Relaxed structures: AgBiO2

In AgBiO2 at 1.5 GPa, every Bi atom was replaced by P or As. Each began in the structure of AgBiO2, and the atoms and the lattice relaxed at 1.5 GPa within its symmetry.

AgBiO2 (P4mm), at 1.5 GPa, relaxed in PBEsol (VASP):
{"group": "P4mm", "cell": {"a": 4.033, "c": 3.577}, "sites": [["Ag", "1a", 0, 0, 0.694], ["Bi", "1b", 0.5, 0.5, 0.2927], ["O", "2c", 0, 0.5, 0.0066]]}

AgPO2 (P4mm), at 1.5 GPa, relaxed in PBEsol (VASP):
{"group": "P4mm", "cell": {"a": 3.223, "c": 4.533}, "sites": [["Ag", "1a", 0, 0, 0.6519], ["O", "2c", 0, 0.5, 0.067], ["P", "1b", 0.5, 0.5, 0.214]]}

AgAsO2 (P4mm), at 1.5 GPa, relaxed in PBEsol (VASP) (doubtful):
{"group": "P4mm", "cell": {"a": 3.605, "c": 3.857}, "sites": [["Ag", "1a", 0, 0, 0.6516], ["As", "1b", 0.5, 0.5, 0.2529], ["O", "2c", 0, 0.5, 0.0478]]}
